Relaxed structures: Hf2TiNb3N6

The amount of O in Hf2TiNb3N6 was varied, by putting it in place of one N atom (site 6 of 6) in cells of 48 and 12 atoms. In each cell the atoms and the lattice relaxed.

O substituting for N (site 6 of 6) in Hf2TiNb3N6 (P3m1), 4.17% O, relaxed in PBE:
{"group": "P3m1", "cell": {"a": 6.055, "c": 16.488}, "sites": [["Hf", "1c", "2/3", "1/3", 0.0852], ["Hf", "1c", "2/3", "1/3", 0.743], ["Hf", "3d", 0.1666, 0.3331, 0.0846], ["Hf", "3d", 0.1689, 0.3378, 0.7407], ["N", "1a", 0, 0, 0.1717], ["N", "1a", 0, 0, 0.337], ["N", "1a", 0, 0, 0.5029], ["N", "1a", 0, 0, 0.6611], ["N", "1a", 0, 0, 0.9957], ["N", "3d", 0.0002, 0.5001, 0.1717], ["N", "3d", 0.5, 0, 0.5025], ["N", "3d", 0.5, 0.0001, 0.3371], ["N", "3d", 0.5002, 0.0003, 0.6597], ["N", "3d", 0.5002, 0.0005, 0.8321], ["N", "3d", 0.5005, 0.001, 0.9969], ["Nb", "1b", "1/3", "2/3", 0.2532], ["Nb", "1b", "1/3", "2/3", 0.9139], ["Nb", "1c", "2/3", "1/3", 0.422], ["Nb", "3d", 0.1666, 0.3332, 0.4217], ["Nb", "3d", 0.3333, 0.1666, 0.2532], ["Nb", "3d", 0.3381, 0.169, 0.9158], ["O", "1a", 0, 0, 0.8311], ["Ti", "1b", "1/3", "2/3", 0.5827], ["Ti", "3d", 0.3327, 0.1663, 0.5842]]}

O substituting for N (site 6 of 6) in Hf2TiNb3N6 (P3m1), 4.17% O, relaxed in r2SCAN:
{"group": "P3m1", "cell": {"a": 6.026, "c": 16.466}, "sites": [["Hf", "1c", "2/3", "1/3", 0.0849], ["Hf", "1c", "2/3", "1/3", 0.7428], ["Hf", "3d", 0.1666, 0.3332, 0.0844], ["Hf", "3d", 0.1689, 0.3378, 0.7407], ["N", "1a", 0, 0, 0.1711], ["N", "1a", 0, 0, 0.337], ["N", "1a", 0, 0, 0.5036], ["N", "1a", 0, 0, 0.6614], ["N", "1a", 0, 0, 0.9958], ["N", "3d", 0.0002, 0.5001, 0.1712], ["N", "3d", 0.5, 0, 0.5033], ["N", "3d", 0.5, 0.0001, 0.337], ["N", "3d", 0.5001, 0.0003, 0.66], ["N", "3d", 0.5003, 0.0006, 0.8316], ["N", "3d", 0.5005, 0.001, 0.9969], ["Nb", "1b", "1/3", "2/3", 0.2529], ["Nb", "1b", "1/3", "2/3", 0.9137], ["Nb", "1c", "2/3", "1/3", 0.4222], ["Nb", "3d", 0.1666, 0.3332, 0.422], ["Nb", "3d", 0.3333, 0.1666, 0.253], ["Nb", "3d", 0.3379, 0.169, 0.9155], ["O", "1a", 0, 0, 0.8305], ["Ti", "1b", "1/3", "2/3", 0.5832], ["Ti", "3d", 0.3324, 0.1662, 0.5848]]}

O substituting for N (site 6 of 6) in Hf2TiNb3N6 (P3m1), 16.7% O, relaxed in PBE:
12
Lattice="3.0186 0 0 -1.5093 2.6142 0 0 0 16.6903" pbc="T T T"
Hf 1.509 0.871 1.456
N 0 1.743 2.893
Nb 0 0 4.241
N 0 1.743 5.628
Nb 1.509 0.871 7.027
N 0 1.743 8.357
Ti 0 0 9.692
N 0 1.743 10.976
Hf 1.509 0.871 12.301
O 0 1.743 13.893
Nb 0 0 15.355
N 0 1.743 16.667

O substituting for N (site 6 of 6) in Hf2TiNb3N6 (P3m1), 16.7% O, relaxed in r2SCAN:
12
Lattice="3.002 0 0 -1.501 2.5998 0 0 0 16.675" pbc="T T T"
Hf 1.501 0.867 1.452
N 0 1.733 2.882
Nb 0 0 4.234
N 0 1.733 5.623
Nb 1.501 0.867 7.026
N 0 1.733 8.36
Ti 0 0 9.691
N 0 1.733 10.97
Hf 1.501 0.867 12.295
O 0 1.733 13.879
Nb 0 0 15.329
N 0 1.733 16.646
